Relaxed structures: ScIn2CrO6

In ScIn2CrO6, a fraction x of the In atoms was replaced by Ga. Every composition used one cell of 10 atoms with 2 of these sites, and the atoms and the lattice relaxed.

ScIn2CrO6 (R3), spin-polarized, relaxed in PBEsol (our DFT code):
{"group": "R3", "cell": {"a": 5.319, "c": 14.087}, "sites": [["Cr", "3a", 0, 0, 0.5078], ["In", "3a", 0, 0, 0.2139], ["In", "3a", 0, 0, 0.72], ["O", "9b", 0.0089, 0.6281, 0.7693], ["O", "9b", 0.0248, 0.3023, 0.5986], ["Sc", "3a", 0, 0, 0.0003]]}

ScIn2CrO6 (R3), spin-polarized, relaxed in B3PW91 (VASP):
{"group": "R3", "cell": {"a": 5.335, "c": 14.217}, "sites": [["Cr", "3a", 0, 0, 0.5077], ["In", "3a", 0, 0, 0.2126], ["In", "3a", 0, 0, 0.7185], ["O", "9b", 0.0111, 0.633, 0.7698], ["O", "9b", 0.0211, 0.3017, 0.5992], ["Sc", "3a", 0, 0, 0.0001]]}

ScIn2CrO6 (R3), spin-polarized, relaxed in AM05 (SIESTA):
{"group": "R3", "cell": {"a": 5.353, "c": 14.048}, "sites": [["Cr", "3a", 0, 0, 0.5073], ["In", "3a", 0, 0, 0.2163], ["In", "3a", 0, 0, 0.7226], ["O", "9b", 0.0077, 0.6233, 0.7687], ["O", "9b", 0.0293, 0.3025, 0.5979], ["Sc", "3a", 0, 0, 0.9999]]}

ScInGaCrO6 (R3), spin-polarized, relaxed in PBEsol (our DFT code):
{"group": "R3", "cell": {"a": 5.18, "c": 13.99}, "sites": [["Cr", "3a", 0, 0, 0.5097], ["Ga", "3a", 0, 0, 0.2051], ["In", "3a", 0, 0, 0.7198], ["O", "9b", 0.0203, 0.6332, 0.7734], ["O", "9b", 0.0325, 0.3576, 0.2649], ["Sc", "3a", 0, 0, 0.9966]]}

ScInGaCrO6 (R3), spin-polarized, relaxed in B3PW91 (VASP):
{"group": "R3", "cell": {"a": 5.199, "c": 14.076}, "sites": [["Cr", "3a", 0, 0, 0.4907], ["Ga", "3a", 0, 0, 0.795], ["In", "3a", 0, 0, 0.2813], ["O", "9b", 0.0102, 0.3102, 0.4015], ["O", "9b", 0.0511, 0.6953, 0.5598], ["Sc", "3a", 0, 0, 0.0032]]}

ScInGaCrO6 (R3), spin-polarized, relaxed in AM05 (SIESTA):
{"group": "R3", "cell": {"a": 5.209, "c": 14.005}, "sites": [["Cr", "3a", 0, 0, 0.5095], ["Ga", "3a", 0, 0, 0.2062], ["In", "3a", 0, 0, 0.7223], ["O", "9b", 0.0192, 0.6286, 0.773], ["O", "9b", 0.0324, 0.3609, 0.2644], ["Sc", "3a", 0, 0, 0.9958]]}

ScGa2CrO6 (R3), spin-polarized, relaxed in PBEsol (our DFT code):
{"group": "R3", "cell": {"a": 5.075, "c": 13.66}, "sites": [["Cr", "3a", 0, 0, 0.5076], ["Ga", "3a", 0, 0, 0.2057], ["Ga", "3a", 0, 0, 0.7151], ["O", "9b", 0.0245, 0.6673, 0.7721], ["O", "9b", 0.0471, 0.3625, 0.2684], ["Sc", "3a", 0, 0, 0.9961]]}

ScGa2CrO6 (R3), spin-polarized, relaxed in r2SCAN (our DFT code):
{"group": "R3", "cell": {"a": 5.079, "c": 13.687}, "sites": [["Cr", "3a", 0, 0, 0.4927], ["Ga", "3a", 0, 0, 0.2856], ["Ga", "3a", 0, 0, 0.7946], ["O", "9b", 0.0046, 0.6935, 0.8944], ["O", "9b", 0.0207, 0.3062, 0.3979], ["Sc", "3a", 0, 0, 0.0042]]}

ScGa2CrO6 (R3), spin-polarized, relaxed in B3PW91 (VASP):
{"group": "R3", "cell": {"a": 5.093, "c": 13.741}, "sites": [["Cr", "3a", 0, 0, 0.4926], ["Ga", "3a", 0, 0, 0.2848], ["Ga", "3a", 0, 0, 0.7939], ["O", "9b", 0.0036, 0.6928, 0.8947], ["O", "9b", 0.0193, 0.3054, 0.3984], ["Sc", "3a", 0, 0, 0.0036]]}
